Relaxed structures: Sc2TaSbN4

In Sc2TaSbN4, every Sb atom was replaced by As or Bi. Each began in the structure of Sc2TaSbN4, and the atoms and the lattice relaxed within its symmetry.

Sc2TaAsN4 (P-6m2), held on the lattice of Sc2TaSbN4, relaxed in PBE (VASP):
{"group": "P-6m2", "cell": {"a": 3.152, "c": 11.129}, "sites": [["As", "1a", 0, 0, 0], ["N", "2g", 0, 0, 0.3791], ["N", "2h", "1/3", "2/3", 0.1376], ["Sc", "2i", "2/3", "1/3", 0.256], ["Ta", "1d", "1/3", "2/3", 0.5]]}
